Relaxed structures: YNi2P2

In YNi2P2, every Ni atom was replaced by Ru or Ag. Each began in the structure of YNi2P2, and the atoms and the lattice relaxed within its symmetry.

YNi2P2 (I4/mmm), relaxed in r2SCAN (our DFT code):
{"group": "I4/mmm", "cell": {"a": 3.861, "c": 9.34}, "sites": [["Ni", "4d", 0, 0.5, 0.25], ["P", "4e", 0, 0, 0.3756], ["Y", "2a", 0, 0, 0]]}

YNi2P2 (I4/mmm), relaxed in vdW-DF (SIESTA):
{"group": "I4/mmm", "cell": {"a": 3.956, "c": 9.534}, "sites": [["Ni", "4d", 0, 0.5, 0.25], ["P", "4e", 0, 0, 0.3767], ["Y", "2a", 0, 0, 0]]}

YRu2P2 (I4/mmm), relaxed in vdW-DF (SIESTA):
{"group": "I4/mmm", "cell": {"a": 4.117, "c": 9.729}, "sites": [["P", "4e", 0, 0, 0.3754], ["Ru", "4d", 0, 0.5, 0.25], ["Y", "2a", 0, 0, 0]]}

YAg2P2 (I4/mmm), unstable to distortion according to a learned potential, relaxed in PBEsol (our DFT code):
{"group": "I4/mmm", "cell": {"a": 3.895, "c": 11.774}, "sites": [["Ag", "4d", 0, 0.5, 0.25], ["P", "4e", 0, 0, 0.4003], ["Y", "2a", 0, 0, 0]]}

YAg2P2 (I4/mmm), unstable to distortion according to a learned potential, relaxed in r2SCAN (our DFT code):
{"group": "I4/mmm", "cell": {"a": 3.92, "c": 12.107}, "sites": [["Ag", "4d", 0, 0.5, 0.25], ["P", "4e", 0, 0, 0.4018], ["Y", "2a", 0, 0, 0]]}

YAg2P2 (I4/mmm), unstable to distortion according to a learned potential, relaxed in vdW-DF (SIESTA):
{"group": "I4/mmm", "cell": {"a": 3.984, "c": 12.72}, "sites": [["Ag", "4d", 0, 0.5, 0.25], ["P", "4e", 0, 0, 0.4049], ["Y", "2a", 0, 0, 0]]}

YAg2P2 (I4/mmm), held on the lattice of YNi2P2, relaxed in PBEsol (our DFT code):
{"group": "I4/mmm", "cell": {"a": 3.829, "c": 9.306}, "sites": [["Ag", "4d", 0, 0.5, 0.25], ["P", "4e", 0, 0, 0.3939], ["Y", "2a", 0, 0, 0]]}

YAg2P2 (I4/mmm), held on the lattice of YNi2P2, relaxed in vdW-DF (SIESTA):
{"group": "I4/mmm", "cell": {"a": 3.956, "c": 9.534}, "sites": [["Ag", "4d", 0, 0.5, 0.25], ["P", "4e", 0, 0, 0.3943], ["Y", "2a", 0, 0, 0]]}
